Computed properties of Hg4Zn4S5Se3 (Cm)

The starting structure is that of ZnS (P6_3mc), with 3/8 of the S replaced by Se and 1/2 of the Zn replaced by Hg in one ordered arrangement.

How was it computed?
PBEsol: plane-wave DFT (VASP), gave the structure
MACE-MPA-0: machine-learned potential, relaxed for itself
r2SCAN: meta-GGA DFT (VASP), relaxed for itself

Computing times, on virtual CPUs of a shared server
Method | k-points | One run
PBEsol (VASP) | 6×6×6 | 4.2 min on 8 CPUs
r2SCAN (VASP) | 6×6×6 | 7.2 min on 16 CPUs
MACE-MPA-0 | n/a | under 1 s on 1 CPU
One run is the wall time to compute the 16-atom cell from scratch, at fixed geometry with those k-points, plus any analysis of its bands, orbitals and charges, which differs between methods.

Spin-orbit coupling is left out of the properties listed below, though the crystal holds Hg. The formation energy's elemental references include the S8 molecule.

Where are the atoms?
The crystal is monoclinic (Cm). Its primitive cell in POSCAR format:
Hg4Zn4S5Se3
1.0
0 -4.0223 0
7.5228 2.0112 0
0.9122 2.0112 12.3655
S Zn Se Hg
5 4 3 4
Direct
0.9357 0.5803 0.2912
0.4319 0.3188 0.545
0.1978 0.6321 0.7636
0.9269 0.056 0.7978
0.4335 0.8073 0.0598
0.9876 0.8143 0.1609
0.2571 0.0479 0.4664
0.7522 0.7877 0.7167
0.2577 0.5642 0.9512
0.1731 0.0788 0.2673
0.7013 0.8794 0.5233
0.6934 0.3898 0.997
0.7459 0.2863 0.2055
0.5047 0.5962 0.4133
0.0043 0.3382 0.6703
0.4968 0.0729 0.9207

What does the calculation predict?
Method | Band gap (eV) | Formation energy (eV/atom) | Volume per atom (Å³) | Bulk modulus (GPa)
PBEsol | 0.23 | −0.442 | 23.39 | n/a
MACE-MPA-0 | n/a | −0.448 | 24.77 | 53
r2SCAN | 0.66 | n/a | 23.85 | n/a

The PBEsol gap is so narrow that the bands may be crossed or inverted.

What is known of its stability?
At 0 K, MACE-MPA-0 finds no imaginary vibration in a supercell of 32 atoms.